Relaxed structures: Cu2InGaO4

One point defect at a time was put into Cu2InGaO4: O vacancy (next to 1 Cu, 2 Ga and 1 In); In vacancy. The perfect cell has 32 atoms. Its lattice was held, and the atoms relaxed.

Cu2InGaO4 (Pmma), relaxed in r2SCAN+rVV10:
{"group": "Pmma", "cell": {"a": 11.471, "b": 3.115, "c": 5.444}, "sites": [["Cu", "2e", 0.25, 0, 0.3597], ["Cu", "2f", 0.25, 0.5, 0.7975], ["Ga", "2d", 0, 0.5, 0.5], ["In", "2a", 0, 0, 0], ["O", "4i", 0.0897, 0, 0.3521], ["O", "4j", 0.0903, 0.5, 0.8078]]}

A neutral O vacancy (next to 1 Cu, 2 Ga and 1 In) in Cu2InGaO4 (Pmma), 32-atom cell, relaxed in r2SCAN:
31
Lattice="0 6.2586 0 0 -3.1293 -5.465 -11.4851 0 0" pbc="T T T"
In -5.693 0 -5.407
In -6.411 3.129 -5.026
O -1.06 -1.582 -4.48
O -1.06 1.582 -4.48
Cu -2.926 -1.697 -4.387
Cu -2.926 1.697 -4.387
O -4.794 -1.642 -4.344
O -4.794 1.642 -4.344
O -10.433 0 -3.622
O -10.429 3.129 -3.598
Cu -8.5 3.129 -3.577
Cu -8.58 0 -3.486
O -6.727 0 -3.456
Ga -11.469 -1.571 -2.804
Ga -11.469 1.571 -2.804
Ga -5.57 -1.429 -2.578
Ga -5.57 1.429 -2.578
O -0.973 0 -1.981
Cu -2.873 3.129 -2.031
O -1.031 3.129 -1.99
Cu -2.799 0 -1.908
O -4.732 3.129 -1.924
O -4.615 0 -1.791
Cu -8.593 1.687 -1.223
Cu -8.593 4.571 -1.223
O -10.431 1.589 -1.116
O -6.756 1.601 -1.062
O -10.431 4.67 -1.116
O -6.756 4.657 -1.062
In -11.436 0 -0.056
In -0.039 3.129 -0.057

A neutral O vacancy (next to 1 Cu, 2 Ga and 1 In) in Cu2InGaO4 (Pmma), 32-atom cell, relaxed in PBEsol:
31
Lattice="0 6.2616 0 0 -3.1308 -5.4718 -11.4542 0 0" pbc="T T T"
In -5.673 0 -5.411
In -6.4 3.131 -5.026
O -1.064 -1.585 -4.488
O -1.064 1.585 -4.488
Cu -2.918 -1.704 -4.383
O -4.774 -1.648 -4.354
O -4.774 1.648 -4.354
Cu -2.918 1.704 -4.383
O -10.401 0 -3.629
O -10.387 3.131 -3.607
Cu -8.559 0 -3.484
O -6.718 0 -3.463
Cu -8.468 3.131 -3.545
Ga -11.437 -1.572 -2.81
Ga -11.437 1.572 -2.81
Ga -5.558 -1.434 -2.583
Ga -5.558 1.434 -2.583
O -0.975 0 -1.986
Cu -2.866 3.131 -2.045
O -1.031 3.131 -1.997
Cu -2.796 0 -1.926
O -4.714 3.131 -1.923
O -4.603 0 -1.789
Cu -8.569 1.695 -1.234
Cu -8.569 4.567 -1.234
O -10.398 1.592 -1.119
O -6.746 1.603 -1.056
O -10.398 4.67 -1.119
O -6.746 4.659 -1.056
In -11.403 0 -0.058
In -0.044 3.131 -0.059

A neutral O vacancy (next to 1 Cu, 2 Ga and 1 In) in Cu2InGaO4 (Pmma), 32-atom cell, relaxed in r2SCAN+rVV10:
31
Lattice="0 6.229 0 0 -3.1145 -5.4437 -11.471 0 0" pbc="T T T"
In -5.682 0 -5.387
In -6.403 3.115 -5.007
O -1.062 -1.576 -4.463
O -1.062 1.576 -4.463
Cu -2.922 -1.691 -4.38
Cu -2.922 1.691 -4.38
O -4.784 -1.638 -4.331
O -4.784 1.638 -4.331
O -10.419 0 -3.608
O -10.41 3.115 -3.584
Cu -8.484 3.115 -3.555
Cu -8.569 0 -3.477
O -6.72 0 -3.445
Ga -11.456 -1.564 -2.794
Ga -11.456 1.564 -2.794
Ga -5.565 -1.426 -2.57
Ga -5.565 1.426 -2.57
O -0.976 0 -1.973
Cu -2.869 3.115 -2.018
O -1.03 3.115 -1.985
Cu -2.8 0 -1.886
O -4.723 3.115 -1.916
O -4.614 0 -1.771
Cu -8.583 1.681 -1.216
Cu -8.583 4.548 -1.216
O -10.416 1.582 -1.113
O -6.752 1.595 -1.057
O -10.416 4.647 -1.113
O -6.752 4.634 -1.057
In -11.418 0 -0.056
In -0.041 3.115 -0.057

A neutral In vacancy in Cu2InGaO4 (Pmma), 32-atom cell, spin-polarized, relaxed in r2SCAN:
{"group": "C2/m", "cell": {"a": 10.93, "b": 6.259, "c": 11.485, "beta": 90.0}, "sites": [["Cu", "4i", 0.1816, 0.5, 0.2506], ["Cu", "4i", 0.1935, 0, 0.2463], ["Cu", "8j", 0.1093, 0.2666, 0.7533], ["Ga", "4e", 0.25, 0.25, 0], ["Ga", "4f", 0.25, 0.25, 0.5], ["In", "2b", 0, 0.5, 0], ["In", "2c", 0, 0, 0.5], ["In", "2d", 0, 0.5, 0.5], ["O", "4i", 0.1745, 0.5, 0.0942], ["O", "4i", 0.1755, 0, 0.4087], ["O", "4i", 0.1765, 0.5, 0.4113], ["O", "4i", 0.1856, 0, 0.0929], ["O", "8j", 0.0961, 0.2499, 0.5913], ["O", "8j", 0.1026, 0.2605, 0.9066]]}

A neutral In vacancy in Cu2InGaO4 (Pmma), 32-atom cell, spin-polarized, relaxed in PBEsol:
{"group": "C2/m", "cell": {"a": 10.944, "b": 6.262, "c": 11.454, "beta": 90.0}, "sites": [["Cu", "4i", 0.183, 0.5, 0.2507], ["Cu", "4i", 0.1928, 0, 0.2468], ["Cu", "8j", 0.1092, 0.2646, 0.7532], ["Ga", "4e", 0.25, 0.25, 0], ["Ga", "4f", 0.25, 0.25, 0.5], ["In", "2b", 0, 0.5, 0], ["In", "2c", 0, 0, 0.5], ["In", "2d", 0, 0.5, 0.5], ["O", "4i", 0.1745, 0.5, 0.0944], ["O", "4i", 0.1755, 0, 0.4085], ["O", "4i", 0.1765, 0.5, 0.411], ["O", "4i", 0.1864, 0, 0.0929], ["O", "8j", 0.0961, 0.25, 0.5918], ["O", "8j", 0.1018, 0.2594, 0.9068]]}

A neutral In vacancy in Cu2InGaO4 (Pmma), 32-atom cell, spin-polarized, relaxed in r2SCAN+rVV10:
{"group": "C2/m", "cell": {"a": 10.887, "b": 6.229, "c": 11.471, "beta": 90.0}, "sites": [["Cu", "4i", 0.1813, 0.5, 0.2506], ["Cu", "4i", 0.1927, 0, 0.2463], ["Cu", "8j", 0.1087, 0.266, 0.7534], ["Ga", "4e", 0.25, 0.25, 0], ["Ga", "4f", 0.25, 0.25, 0.5], ["In", "2b", 0, 0.5, 0], ["In", "2c", 0, 0, 0.5], ["In", "2d", 0, 0.5, 0.5], ["O", "4i", 0.1745, 0.5, 0.0942], ["O", "4i", 0.1756, 0, 0.4086], ["O", "4i", 0.1765, 0.5, 0.4111], ["O", "4i", 0.1852, 0, 0.0928], ["O", "8j", 0.0962, 0.2499, 0.5917], ["O", "8j", 0.102, 0.2592, 0.9067]]}
